ThZrTiO6 (Cm)

ThZrTiO6 was modelled from ThTi2O6 (C2/m) by replacing 50% of the Ti by Zr in an ordered pattern.

The geometry is from r2SCAN (our DFT code, 500 eV cutoff) under symmetry constraints. Single-point runs followed with the hybrid HSE06 (VASP). Values from PBEsol (our DFT code) follow a separate relaxation.

Computing times, on virtual CPUs of a shared Intel Xeon server
Method | k-points | One run
r2SCAN (our DFT code) | 7×7×4 | 3.1 min on 1 CPU
PBEsol (our DFT code) | 7×7×4 | 1.7 min on 1 CPU
r2SCAN+D3(BJ)-ATM (our DFT code) | 7×7×4 | 75 s on 1 CPU
HSE06 (VASP) | 4×4×2 | not given
DSH (VASP) | 4×4×2 | not given
One run is the wall time to compute the 9-atom cell from scratch, at fixed geometry with those k-points, plus any analysis of its bands, orbitals and charges, which differs between methods. One run of DSH (VASP) leaves out the run for its permittivity.

Spin-orbit coupling is left out of the properties listed below, though the crystal holds Th. A static permittivity above about 25 can be sensitive to the pseudopotential for Ti. Programs then differ by 10 to 40%, and two that agree can share an error.

The crystal is monoclinic, Cm (No. 8), with a = 10.277 Å, b = 3.899 Å, c = 7.147 Å, β = 119.7°. Its sites are O 2a (0.7293, 0, 0.592), 2a (0.2738, 0, 0.390), 2a (0.3574, 0, 0.910), 2a (0.9671, 0, 0.305), 2a (0.0138, 0, 0.690), 2a (0.6556, 0, 0.110); Zr 2a (0.1761, 0, 0.610); Ti 2a (0.8211, 0, 0.386); Th 2a (0.0058, 0, 0.007).

At 0 K, r2SCAN finds no imaginary vibration at the zone centre, though the machine-learned potential SevenNet-0 finds it unstable, with imaginary vibration at the zone centre (down to 75i cm⁻¹). Its r2SCAN energy of mixing from ThTi2O6 and ThZr2O6 in the C2/m structure is +13 meV/atom.

Property | r2SCAN | HSE06 | PBEsol
Band gap (eV) | 3.69 | 4.96 | 3.28
Formation energy (eV/atom) | −3.711 | n/a | −3.488
Volume per atom (Å³) | 13.82 | n/a | 13.59
Mean static permittivity | 42.5 | n/a | 35.4

In r2SCAN the gap is indirect; the valence edge is mainly O p; the conduction edge is mainly Ti d. The hybrid DSH in the program VASP disagrees on the band gap, giving 6.39 eV.